Relaxed structures: Y6AgIn5

A uniaxial stress strained Y6AgIn5 along [001]. Positive strain is tensile. The atoms and the rest of the lattice relaxed, so that the only stress is the imposed one.

Y6AgIn5 (Cmmm), relaxed in PBEsol (VASP):
{"group": "Cmmm", "cell": {"a": 5.234, "b": 15.7, "c": 7.347}, "sites": [["Ag", "2b", 0, 0.5, 0], ["In", "2c", 0, 0.5, 0.5], ["In", "4i", 0, 0.164, 0], ["In", "4j", 0, 0.1676, 0.5], ["Y", "4k", 0, 0, 0.2458], ["Y", "8n", 0, 0.3357, 0.2465]]}

Y6AgIn5 (Cmmm), -0.8% uniaxial strain along [001], relaxed in r2SCAN (VASP):
{"group": "Cmmm", "cell": {"a": 5.32, "b": 15.976, "c": 7.369}, "sites": [["Ag", "2b", 0, 0.5, 0], ["In", "2c", 0, 0.5, 0.5], ["In", "4i", 0, 0.1631, 0], ["In", "4j", 0, 0.1675, 0.5], ["Y", "4k", 0, 0, 0.2467], ["Y", "8n", 0, 0.3354, 0.2467]]}

Y6AgIn5 (Cmmm), -0.8% uniaxial strain along [001], relaxed in PBEsol (VASP):
{"group": "Cmmm", "cell": {"a": 5.252, "b": 15.754, "c": 7.284}, "sites": [["Ag", "2b", 0, 0.5, 0], ["In", "2c", 0, 0.5, 0.5], ["In", "4i", 0, 0.1639, 0], ["In", "4j", 0, 0.1677, 0.5], ["Y", "4k", 0, 0, 0.246], ["Y", "8n", 0, 0.3357, 0.2465]]}

Y6AgIn5 (Cmmm), +0.8% uniaxial strain along [001], relaxed in r2SCAN (VASP):
{"group": "Cmmm", "cell": {"a": 5.288, "b": 15.878, "c": 7.488}, "sites": [["Ag", "2b", 0, 0.5, 0], ["In", "2c", 0, 0.5, 0.5], ["In", "4i", 0, 0.1631, 0], ["In", "4j", 0, 0.1674, 0.5], ["Y", "4k", 0, 0, 0.2463], ["Y", "8n", 0, 0.3353, 0.2467]]}

Y6AgIn5 (Cmmm), +0.8% uniaxial strain along [001], relaxed in PBEsol (VASP):
{"group": "Cmmm", "cell": {"a": 5.219, "b": 15.652, "c": 7.402}, "sites": [["Ag", "2b", 0, 0.5, 0], ["In", "2c", 0, 0.5, 0.5], ["In", "4i", 0, 0.164, 0], ["In", "4j", 0, 0.1676, 0.5], ["Y", "4k", 0, 0, 0.2456], ["Y", "8n", 0, 0.3357, 0.2466]]}

Y6AgIn5 (Cmmm), +1.6% uniaxial strain along [001], relaxed in r2SCAN (VASP):
{"group": "Cmmm", "cell": {"a": 5.271, "b": 15.825, "c": 7.547}, "sites": [["Ag", "2b", 0, 0.5, 0], ["In", "2c", 0, 0.5, 0.5], ["In", "4i", 0, 0.1632, 0], ["In", "4j", 0, 0.1674, 0.5], ["Y", "4k", 0, 0, 0.2461], ["Y", "8n", 0, 0.3353, 0.2467]]}

Y6AgIn5 (Cmmm), +1.6% uniaxial strain along [001], relaxed in PBEsol (VASP):
{"group": "Cmmm", "cell": {"a": 5.201, "b": 15.599, "c": 7.461}, "sites": [["Ag", "2b", 0, 0.5, 0], ["In", "2c", 0, 0.5, 0.5], ["In", "4i", 0, 0.164, 0], ["In", "4j", 0, 0.1676, 0.5], ["Y", "4k", 0, 0, 0.2454], ["Y", "8n", 0, 0.3356, 0.2466]]}

Y6AgIn5 (Cmmm), +1.6% uniaxial strain along [001], other dimensions held, relaxed in r2SCAN (VASP):
{"group": "Cmmm", "cell": {"a": 5.304, "b": 15.928, "c": 7.547}, "sites": [["Ag", "2b", 0, 0.5, 0], ["In", "2c", 0, 0.5, 0.5], ["In", "4i", 0, 0.163, 0], ["In", "4j", 0, 0.1674, 0.5], ["Y", "4k", 0, 0, 0.2461], ["Y", "8n", 0, 0.3353, 0.2467]]}

Y6AgIn5 (Cmmm), +1.6% uniaxial strain along [001], other dimensions held, relaxed in PBEsol (VASP):
{"group": "Cmmm", "cell": {"a": 5.236, "b": 15.704, "c": 7.461}, "sites": [["Ag", "2b", 0, 0.5, 0], ["In", "2c", 0, 0.5, 0.5], ["In", "4i", 0, 0.1639, 0], ["In", "4j", 0, 0.1675, 0.5], ["Y", "4k", 0, 0, 0.2455], ["Y", "8n", 0, 0.3356, 0.2466]]}
